Relaxed structures: TaSn3S8

Biaxial strain was applied to TaSn3S8 in the (0001) plane. Positive strain is tensile. The atoms and the rest of the lattice relaxed, so that the only stress is the imposed one.

TaSn3S8 (P-3m1), relaxed in rev-vdW-DF2 (Quantum ESPRESSO):
{"group": "P-3m1", "cell": {"a": 3.606, "c": 23.54}, "sites": [["S", "2d", "1/3", "2/3", 0.0606], ["S", "2d", "1/3", "2/3", 0.3097], ["S", "2d", "1/3", "2/3", 0.5643], ["S", "2d", "1/3", "2/3", 0.8189], ["Sn", "1b", 0, 0, 0.5], ["Sn", "2c", 0, 0, 0.2454], ["Ta", "1a", 0, 0, 0]]}

TaSn3S8 (P-3m1), -0.5% biaxial strain in the (0001) plane, relaxed in r2SCAN+D3(BJ) (VASP):
{"group": "P-3m1", "cell": {"a": 3.569, "c": 23.808}, "sites": [["S", "2d", "1/3", "2/3", 0.06], ["S", "2d", "1/3", "2/3", 0.3087], ["S", "2d", "1/3", "2/3", 0.5627], ["S", "2d", "1/3", "2/3", 0.8168], ["Sn", "1b", 0, 0, 0.5], ["Sn", "2c", 0, 0, 0.246], ["Ta", "1a", 0, 0, 0]]}

TaSn3S8 (P-3m1), -0.5% biaxial strain in the (0001) plane, relaxed in rev-vdW-DF2 (Quantum ESPRESSO):
{"group": "P-3m1", "cell": {"a": 3.588, "c": 23.643}, "sites": [["S", "2d", "1/3", "2/3", 0.0607], ["S", "2d", "1/3", "2/3", 0.3097], ["S", "2d", "1/3", "2/3", 0.5642], ["S", "2d", "1/3", "2/3", 0.8189], ["Sn", "1b", 0, 0, 0.5], ["Sn", "2c", 0, 0, 0.2454], ["Ta", "1a", 0, 0, 0]]}

TaSn3S8 (P-3m1), -1% biaxial strain in the (0001) plane, relaxed in r2SCAN+D3(BJ) (VASP):
{"group": "P-3m1", "cell": {"a": 3.551, "c": 23.883}, "sites": [["S", "2d", "1/3", "2/3", 0.0601], ["S", "2d", "1/3", "2/3", 0.3088], ["S", "2d", "1/3", "2/3", 0.5628], ["S", "2d", "1/3", "2/3", 0.8168], ["Sn", "1b", 0, 0, 0.5], ["Sn", "2c", 0, 0, 0.246], ["Ta", "1a", 0, 0, 0]]}

TaSn3S8 (P-3m1), -1% biaxial strain in the (0001) plane, relaxed in rev-vdW-DF2 (Quantum ESPRESSO):
{"group": "P-3m1", "cell": {"a": 3.57, "c": 23.73}, "sites": [["S", "2d", "1/3", "2/3", 0.0609], ["S", "2d", "1/3", "2/3", 0.3097], ["S", "2d", "1/3", "2/3", 0.5643], ["S", "2d", "1/3", "2/3", 0.8189], ["Sn", "1b", 0, 0, 0.5], ["Sn", "2c", 0, 0, 0.2454], ["Ta", "1a", 0, 0, 0]]}

TaSn3S8 (P-3m1), -1.5% biaxial strain in the (0001) plane, relaxed in r2SCAN+D3(BJ) (VASP):
{"group": "P-3m1", "cell": {"a": 3.533, "c": 23.955}, "sites": [["S", "2d", "1/3", "2/3", 0.0603], ["S", "2d", "1/3", "2/3", 0.3088], ["S", "2d", "1/3", "2/3", 0.5628], ["S", "2d", "1/3", "2/3", 0.8169], ["Sn", "1b", 0, 0, 0.5], ["Sn", "2c", 0, 0, 0.246], ["Ta", "1a", 0, 0, 0]]}

TaSn3S8 (P-3m1), -1.5% biaxial strain in the (0001) plane, relaxed in rev-vdW-DF2 (Quantum ESPRESSO):
{"group": "P-3m1", "cell": {"a": 3.552, "c": 23.811}, "sites": [["S", "2d", "1/3", "2/3", 0.061], ["S", "2d", "1/3", "2/3", 0.3097], ["S", "2d", "1/3", "2/3", 0.5643], ["S", "2d", "1/3", "2/3", 0.8189], ["Sn", "1b", 0, 0, 0.5], ["Sn", "2c", 0, 0, 0.2454], ["Ta", "1a", 0, 0, 0]]}

TaSn3S8 (P-3m1), -1.5% biaxial strain in the (0001) plane, other dimensions held, relaxed in r2SCAN+D3(BJ) (VASP):
{"group": "P-3m1", "cell": {"a": 3.533, "c": 23.729}, "sites": [["S", "2d", "1/3", "2/3", 0.0608], ["S", "2d", "1/3", "2/3", 0.3094], ["S", "2d", "1/3", "2/3", 0.5634], ["S", "2d", "1/3", "2/3", 0.8174], ["Sn", "1b", 0, 0, 0.5], ["Sn", "2c", 0, 0, 0.246], ["Ta", "1a", 0, 0, 0]]}

TaSn3S8 (P-3m1), -1.5% biaxial strain in the (0001) plane, other dimensions held, relaxed in rev-vdW-DF2 (Quantum ESPRESSO):
{"group": "P-3m1", "cell": {"a": 3.552, "c": 23.558}, "sites": [["S", "2d", "1/3", "2/3", 0.0616], ["S", "2d", "1/3", "2/3", 0.3105], ["S", "2d", "1/3", "2/3", 0.5649], ["S", "2d", "1/3", "2/3", 0.8194], ["Sn", "1b", 0, 0, 0.5], ["Sn", "2c", 0, 0, 0.2455], ["Ta", "1a", 0, 0, 0]]}
